Monoclinic C20H12I2N4O4 from first principles

This crystal was built from C20H12Br2N4O4 (Cc) by replacing Br by I.

How was it computed?
rVV10: plane-wave DFT (our DFT code), gave the structure
HSE06+D3(BJ): hybrid DFT (VASP), at the rVV10 geometry

Computing times, on virtual CPUs of a shared AMD EPYC server
Method | k-points | One run
rVV10 (our DFT code) | 3×3×1 | 72 s on 2 CPUs
r2SCAN+D3(BJ) (VASP) | 3×3×1 | not given
MVS (VASP) | 3×3×1 | not given
PBEsol0 (VASP) | 2×2×1 | not given
HSE06+D3(BJ) (VASP) | 3×3×1 | not given
One run is the wall time to compute the 84-atom cell from scratch, at fixed geometry with those k-points, plus any analysis of its bands, orbitals and charges, which differs between methods. Semilocal runs correct the energies, forces and stresses of HSE06+D3(BJ) (VASP) for a coarse k-mesh, and a single run's time leaves them out.

Spin-orbit coupling is left out of the properties listed below, though the crystal holds I. The formation energy's elemental references include diamond-cubic C and the I2 molecule. The HSE06+D3(BJ) k-mesh is coarse, which can put its gap about 0.05 eV off.

What does the calculation predict?
Property | Method and value
Band gap (eV) | rVV10 gives 1.07, HSE06+D3(BJ) gives 2.02
Formation energy (eV/atom) | rVV10 gives −0.182
Volume per atom (Å³) | rVV10 gives 11.62
Bulk modulus (GPa) | rVV10 gives 11

In rVV10 the gap is nearly direct; the valence edge is mainly I p and C p; the conduction edge is mainly C p and O p. The hybrid PBEsol0 in the program VASP disagrees on the band gap, giving 2.72 eV. The machine-learned potential SevenNet-l3i5+D3(BJ) has no result, as it relaxes the crystal to another structure.

What is known of its stability?
At 0 K, rVV10 finds no imaginary vibration at the zone centre.

Where are the atoms?
The crystal is monoclinic (Cc). Its primitive cell in extended XYZ format, in Å:
84
Lattice="5.4791 -4.8912 0.2456 5.4791 4.8912 0.2456 -1.9998 0 18.1227" pbc="T T T"
H 7.429 0.982 7.679
H 6.429 -0.982 16.741
H 4.624 -3.855 5.017
H 3.624 3.855 14.079
H 2.803 1.587 4.801
H 1.803 -1.587 13.862
H 4.019 1.54 7.037
H 3.019 -1.54 16.098
H 7.15 2.957 3.204
H 6.15 -2.957 12.266
H 5.947 0.913 2.352
H 4.947 -0.913 11.413
H 5.836 -1.125 3.813
H 4.836 1.125 12.874
H 6.808 -0.961 6.148
H 5.808 0.961 15.209
H 4.854 -2.09 8.858
H 3.855 2.09 17.919
H 0.51 0.72 9.451
H 1.51 -0.72 0.39
H 0.743 -1.253 7.925
H -0.256 1.253 16.987
H 5.443 3.923 5.746
H 4.443 -3.923 14.807
C 7.817 1.304 10.874
C 8.817 -1.304 1.812
C 7.735 0.748 9.625
C 8.734 -0.748 0.564
C 8.17 -0.692 9.368
C 7.17 0.692 18.429
C 3.217 3.482 10.232
C 4.217 -3.482 1.17
C 3.343 4.005 11.525
C 4.343 -4.005 2.464
C 8.394 0.593 11.993
C 9.394 -0.593 2.932
C 3.02 0.65 5.317
C 2.02 -0.65 14.378
C 3.768 0.625 6.5
C 2.768 -0.625 15.561
C 3.847 -1.68 6.389
C 2.848 1.68 15.451
C 2.864 -1.659 5.358
C 1.864 1.659 14.419
C 7.585 2.052 5.108
C 6.585 -2.052 14.17
C 7.034 2.067 3.819
C 6.034 -2.067 12.88
C 6.382 0.927 3.35
C 5.382 -0.927 12.412
C 6.306 -0.204 4.164
C 5.306 0.204 13.226
C 6.851 -0.126 5.448
C 5.851 0.126 14.51
C 4.56 -2.879 6.894
C 3.56 2.879 15.955
C 5.016 -2.95 8.212
C 4.016 2.95 17.274
C 0.155 0.779 8.424
C -0.845 -0.779 17.486
C 0.302 -0.322 7.574
C -0.698 0.322 16.635
C -0.124 -0.195 6.258
C -1.124 0.195 15.32
N 2.538 -0.477 4.79
N 1.538 0.477 13.851
N 4.211 -0.53 6.998
N 3.211 0.53 16.06
N 7.453 0.977 5.927
N 6.453 -0.977 14.988
N 4.796 -3.938 6.072
N 3.796 3.938 15.133
O 7.286 1.438 8.588
O 6.286 -1.438 17.649
O 8.027 -1.122 8.201
O 7.027 1.122 17.262
O 3.761 3.37 12.536
O 4.761 -3.37 3.475
O 3.092 -3.804 12.869
O 4.091 3.804 3.807
I 1.788 -1.578 10.936
I 2.788 1.578 1.875
I 3.682 1.448 9.945
I 4.682 -1.448 0.883